Crystal record: EuMg2Au (Cmcm)

EuMg2Au was derived from SrMg2Au (Cmcm) by replacing Sr by Eu.

We optimised the atoms and lattice with plane-wave PBEsol in our DFT code, keeping the symmetry. For comparison we relaxed it with the hybrid HSE06 (our DFT code) and PBEsol+U (VASP; U = 6 eV on Eu f).

Computing times, on virtual CPUs of a shared AMD EPYC server
Method | k-points | One run
PBEsol (our DFT code) | 9×9×4 | 1.8 min on 1 CPU
PBEsol+U (VASP) | 9×9×4 | not given
r2SCAN (our DFT code) | 9×9×4 | 78 s on 2 CPUs
r2SCAN+SOC (VASP) | 9×9×4 | not given
HSEsol (our DFT code) | 7×7×3 | 86 s on 8 CPUs
HSE06 (our DFT code) | 7×7×3 | 68 s on 12 CPUs
One run is the wall time to compute the 8-atom cell from scratch, at fixed geometry with those k-points, plus any analysis of its bands, orbitals and charges, which differs between methods.

PBEsol: Without U the 4f levels lie too near the Fermi level. HSE06: An open 4f shell can settle in one of several states, which need not be the lowest. PBEsol+U: An open 4f shell can settle in one of several states. HSE06 tends to make a metal's bands too wide and its moments too large, so a GGA is often nearer to measurement. The density of states is a broadened average over interpolated bands, and can be 20% or more from the value at the Fermi level itself. Bulk EuMg2Au was computed with parallel spins. At its relaxed geometry under PBEsol, the lower of two antiparallel starts ends within 15 meV per magnetic atom, so the true order is left open.

The crystal is orthorhombic, Cmcm (No. 63), with a = 4.346 Å, b = 10.607 Å, c = 8.262 Å. Its sites are Mg 8f (0, 0.6506, 0.055); Eu 4c (0, 0.0594, 3/4); Au 4c (0, 0.2289, 1/4).

At 0 K, PBEsol finds no imaginary vibration at the zone centre.

Formation energy (eV/atom): PBEsol gives −0.514, HSE06 gives −0.490
Spin moment per atom (μB): PBEsol gives 1.76, HSE06 gives 1.79, PBEsol+U gives 1.83
Volume per atom (Å³): PBEsol gives 23.80, HSE06 gives 25.69, PBEsol+U gives 24.47
Bulk modulus (GPa): PBEsol gives 48, HSE06 gives 38
Density of states at E_F (states/eV per atom): PBEsol gives 1.16, HSE06 gives 0.44, PBEsol+U gives 0.56
Shear modulus (GPa): PBEsol gives 24, HSE06 gives 21

It has no band gap in PBEsol, and the states at the Fermi level are mainly Eu f. It has none in HSEsol or HSE06 either. In VASP, PBEsol gives a density of states at E_F of 1.27 states/eV per atom.